Relaxed structures: Ga3AsSb2

In Ga3AsSb2, every Ga atom was replaced by Al or In. Each began in the structure of Ga3AsSb2, and the atoms and the lattice relaxed within its symmetry.

Ga3AsSb2 (Pmm2), relaxed in r2SCAN:
{"group": "Pmm2", "cell": {"a": 4.234, "b": 12.704, "c": 5.961}, "sites": [["As", "2h", 0.5, 0.3384, 0.2504], ["Ga", "1a", 0, 0, 0.9901], ["Ga", "1d", 0.5, 0.5, 0.4875], ["Ga", "2g", 0, 0.3357, 0.0215], ["Ga", "2h", 0.5, 0.1784, 0.489], ["Sb", "1b", 0, 0.5, 0.7514], ["Sb", "1c", 0.5, 0, 0.2501], ["Sb", "2g", 0, 0.1727, 0.7495]]}

Ga3AsSb2 (Pmm2), relaxed in PBEsol:
{"group": "Pmm2", "cell": {"a": 4.22, "b": 12.686, "c": 5.946}, "sites": [["As", "2h", 0.5, 0.3385, 0.2503], ["Ga", "1a", 0, 0, 0.9891], ["Ga", "1d", 0.5, 0.5, 0.4876], ["Ga", "2g", 0, 0.3359, 0.022], ["Ga", "2h", 0.5, 0.1785, 0.4881], ["Sb", "1b", 0, 0.5, 0.7516], ["Sb", "1c", 0.5, 0, 0.2511], ["Sb", "2g", 0, 0.1728, 0.7499]]}

Ga3AsSb2 (Pmm2), relaxed in HSEsol:
{"group": "Pmm2", "cell": {"a": 4.192, "b": 12.582, "c": 5.925}, "sites": [["As", "2h", 0.5, 0.3383, 0.2503], ["Ga", "1a", 0, 0, 0.99], ["Ga", "1d", 0.5, 0.5, 0.4876], ["Ga", "2g", 0, 0.3357, 0.0216], ["Ga", "2h", 0.5, 0.1782, 0.4889], ["Sb", "1b", 0, 0.5, 0.7514], ["Sb", "1c", 0.5, 0, 0.2503], ["Sb", "2g", 0, 0.1728, 0.7495]]}

Al3AsSb2 (Pmm2), relaxed in PBEsol (doubtful: two programs disagree under PBEsol):
{"group": "Pmm2", "cell": {"a": 4.243, "b": 12.741, "c": 5.979}, "sites": [["Al", "1a", 0, 0, 0.9897], ["Al", "1d", 0.5, 0.5, 0.4862], ["Al", "2g", 0, 0.3362, 0.0236], ["Al", "2h", 0.5, 0.1793, 0.4877], ["As", "2h", 0.5, 0.339, 0.2494], ["Sb", "1b", 0, 0.5, 0.7513], ["Sb", "1c", 0.5, 0, 0.2521], ["Sb", "2g", 0, 0.1736, 0.7497]]}

Al3AsSb2 (Pmm2), relaxed in HSEsol:
{"group": "Pmm2", "cell": {"a": 4.218, "b": 12.667, "c": 5.963}, "sites": [["Al", "1a", 0, 0, 0.9896], ["Al", "1d", 0.5, 0.5, 0.4863], ["Al", "2g", 0, 0.3361, 0.0234], ["Al", "2h", 0.5, 0.179, 0.4879], ["As", "2h", 0.5, 0.3388, 0.2497], ["Sb", "1b", 0, 0.5, 0.7514], ["Sb", "1c", 0.5, 0, 0.2516], ["Sb", "2g", 0, 0.1735, 0.7496]]}

In3AsSb2 (Pmm2), relaxed in r2SCAN:
{"group": "Pmm2", "cell": {"a": 4.531, "b": 13.624, "c": 6.399}, "sites": [["As", "2h", 0.5, 0.3383, 0.2499], ["In", "1a", 0, 0, 0.9898], ["In", "1d", 0.5, 0.5, 0.4886], ["In", "2g", 0, 0.3358, 0.021], ["In", "2h", 0.5, 0.1777, 0.4884], ["Sb", "1b", 0, 0.5, 0.7519], ["Sb", "1c", 0.5, 0, 0.2516], ["Sb", "2g", 0, 0.1726, 0.7498]]}

In3AsSb2 (Pmm2), relaxed in PBEsol:
{"group": "Pmm2", "cell": {"a": 4.51, "b": 13.562, "c": 6.358}, "sites": [["As", "2h", 0.5, 0.3383, 0.2497], ["In", "1a", 0, 0, 0.99], ["In", "1d", 0.5, 0.5, 0.4886], ["In", "2g", 0, 0.3357, 0.0209], ["In", "2h", 0.5, 0.1777, 0.4883], ["Sb", "1b", 0, 0.5, 0.7518], ["Sb", "1c", 0.5, 0, 0.2521], ["Sb", "2g", 0, 0.1725, 0.7498]]}

Al3AsSb2 (Pmm2), held on the lattice of Ga3AsSb2, relaxed in r2SCAN:
{"group": "Pmm2", "cell": {"a": 4.234, "b": 12.704, "c": 5.961}, "sites": [["Al", "1a", 0, 0, 0.9896], ["Al", "1d", 0.5, 0.5, 0.4859], ["Al", "2g", 0, 0.3362, 0.0238], ["Al", "2h", 0.5, 0.1793, 0.4877], ["As", "2h", 0.5, 0.3389, 0.2495], ["Sb", "1b", 0, 0.5, 0.7513], ["Sb", "1c", 0.5, 0, 0.2518], ["Sb", "2g", 0, 0.1736, 0.7496]]}

Al3AsSb2 (Pmm2), held on the lattice of Ga3AsSb2, relaxed in PBEsol:
{"group": "Pmm2", "cell": {"a": 4.22, "b": 12.686, "c": 5.946}, "sites": [["Al", "1a", 0, 0, 0.9894], ["Al", "1d", 0.5, 0.5, 0.4861], ["Al", "2g", 0, 0.3362, 0.0238], ["Al", "2h", 0.5, 0.1793, 0.4874], ["As", "2h", 0.5, 0.3391, 0.2493], ["Sb", "1b", 0, 0.5, 0.7514], ["Sb", "1c", 0.5, 0, 0.2525], ["Sb", "2g", 0, 0.1736, 0.7498]]}
